Relaxed structures: Ti3ZnCN

One point defect at a time was put into Ti3ZnCN: N vacancy; B interstitial. The perfect cell has 48 atoms. Its lattice was held, and the atoms relaxed.

A neutral N vacancy in Ti3ZnCN (P-3m1), 48-atom cell, relaxed in r2SCAN:
{"group": "P3m1", "cell": {"a": 6.098, "c": 18.191}, "sites": [["C", "1a", 0, 0, 0.5715], ["C", "1c", "2/3", "1/3", 0.4284], ["C", "3d", 0.0001, 0.5, 0.5714], ["C", "3d", 0.1667, 0.3334, 0.4286], ["N", "1c", "2/3", "1/3", 0.0678], ["N", "3d", 0.1659, 0.3319, 0.068], ["N", "3d", 0.5001, 0.0002, 0.9315], ["Ti", "1a", 0, 0, 0.1251], ["Ti", "1a", 0, 0, 0.3694], ["Ti", "1b", "1/3", "2/3", 0.5], ["Ti", "1b", "1/3", "2/3", 0.9986], ["Ti", "1c", "2/3", "1/3", 0.6302], ["Ti", "1c", "2/3", "1/3", 0.8756], ["Ti", "3d", 0.0002, 0.5001, 0.3694], ["Ti", "3d", 0.0025, 0.5012, 0.1266], ["Ti", "3d", 0.1667, 0.3333, 0.6305], ["Ti", "3d", 0.1703, 0.3406, 0.8722], ["Ti", "3d", 0.3333, 0.1666, 0.4999], ["Ti", "3d", 0.341, 0.1705, 0.0022], ["Zn", "1b", "1/3", "2/3", 0.247], ["Zn", "1b", "1/3", "2/3", 0.7534], ["Zn", "3d", 0.3305, 0.1652, 0.2465], ["Zn", "3d", 0.3381, 0.169, 0.7537]]}

A neutral N vacancy in Ti3ZnCN (P-3m1), 48-atom cell, relaxed in PBEsol:
{"group": "P3m1", "cell": {"a": 6.061, "c": 18.043}, "sites": [["C", "1a", 0, 0, 0.5713], ["C", "1c", "2/3", "1/3", 0.4286], ["C", "3d", 0, 0.5, 0.5713], ["C", "3d", 0.1667, 0.3334, 0.4288], ["N", "1c", "2/3", "1/3", 0.068], ["N", "3d", 0.1657, 0.3314, 0.0678], ["N", "3d", 0.5001, 0.0002, 0.9313], ["Ti", "1a", 0, 0, 0.1247], ["Ti", "1a", 0, 0, 0.3696], ["Ti", "1b", "1/3", "2/3", 0.5], ["Ti", "1b", "1/3", "2/3", 0.9985], ["Ti", "1c", "2/3", "1/3", 0.6304], ["Ti", "1c", "2/3", "1/3", 0.8756], ["Ti", "3d", 0.0001, 0.5001, 0.3695], ["Ti", "3d", 0.0028, 0.5014, 0.1262], ["Ti", "3d", 0.1666, 0.3332, 0.6305], ["Ti", "3d", 0.1698, 0.3396, 0.8725], ["Ti", "3d", 0.3333, 0.1667, 0.5], ["Ti", "3d", 0.342, 0.171, 0.0023], ["Zn", "1b", "1/3", "2/3", 0.2471], ["Zn", "1b", "1/3", "2/3", 0.7533], ["Zn", "3d", 0.3308, 0.1654, 0.2464], ["Zn", "3d", 0.3362, 0.1681, 0.7538]]}

A neutral B interstitial in Ti3ZnCN (P-3m1), 48-atom cell, relaxed in r2SCAN:
{"group": "P3m1", "cell": {"a": 6.098, "c": 18.191}, "sites": [["B", "1a", 0, 0, 0.2524], ["C", "1a", 0, 0, 0.4291], ["C", "1b", "1/3", "2/3", 0.5717], ["C", "3d", 0.3331, 0.1666, 0.5713], ["C", "3d", 0.501, 0.002, 0.4281], ["N", "1a", 0, 0, 0.0709], ["N", "1b", "1/3", "2/3", 0.934], ["N", "3d", 0.3339, 0.1669, 0.934], ["N", "3d", 0.5021, 0.0043, 0.0712], ["Ti", "1a", 0, 0, 0.6308], ["Ti", "1a", 0, 0, 0.8763], ["Ti", "1b", "1/3", "2/3", 0.1226], ["Ti", "1b", "1/3", "2/3", 0.3733], ["Ti", "1c", "2/3", "1/3", 0.0044], ["Ti", "1c", "2/3", "1/3", 0.498], ["Ti", "3d", 0.0002, 0.5001, 0.8765], ["Ti", "3d", 0.1653, 0.3306, 0.0022], ["Ti", "3d", 0.1659, 0.3318, 0.4996], ["Ti", "3d", 0.3268, 0.1634, 0.3662], ["Ti", "3d", 0.327, 0.1635, 0.1321], ["Ti", "3d", 0.5004, 0.0008, 0.6304], ["Zn", "1c", "2/3", "1/3", 0.2481], ["Zn", "1c", "2/3", "1/3", 0.755], ["Zn", "3d", 0.1665, 0.333, 0.7547], ["Zn", "3d", 0.1946, 0.3892, 0.2474]]}

A neutral B interstitial in Ti3ZnCN (P-3m1), 48-atom cell, relaxed in PBEsol:
{"group": "P3m1", "cell": {"a": 6.061, "c": 18.043}, "sites": [["B", "1a", 0, 0, 0.2541], ["C", "1a", 0, 0, 0.4294], ["C", "1b", "1/3", "2/3", 0.5714], ["C", "3d", 0.3333, 0.1666, 0.5711], ["C", "3d", 0.5011, 0.0021, 0.4281], ["N", "1a", 0, 0, 0.071], ["N", "1b", "1/3", "2/3", 0.9339], ["N", "3d", 0.3337, 0.1669, 0.9338], ["N", "3d", 0.5022, 0.0043, 0.0714], ["Ti", "1a", 0, 0, 0.6307], ["Ti", "1a", 0, 0, 0.8766], ["Ti", "1b", "1/3", "2/3", 0.1225], ["Ti", "1b", "1/3", "2/3", 0.3732], ["Ti", "1c", "2/3", "1/3", 0.0041], ["Ti", "1c", "2/3", "1/3", 0.4982], ["Ti", "3d", 0.0001, 0.5, 0.8769], ["Ti", "3d", 0.1653, 0.3307, 0.0023], ["Ti", "3d", 0.166, 0.3319, 0.4996], ["Ti", "3d", 0.3265, 0.1633, 0.3663], ["Ti", "3d", 0.3274, 0.1637, 0.1315], ["Ti", "3d", 0.5003, 0.0007, 0.6303], ["Zn", "1c", "2/3", "1/3", 0.2482], ["Zn", "1c", "2/3", "1/3", 0.755], ["Zn", "3d", 0.1665, 0.3331, 0.7547], ["Zn", "3d", 0.1945, 0.3891, 0.2472]]}
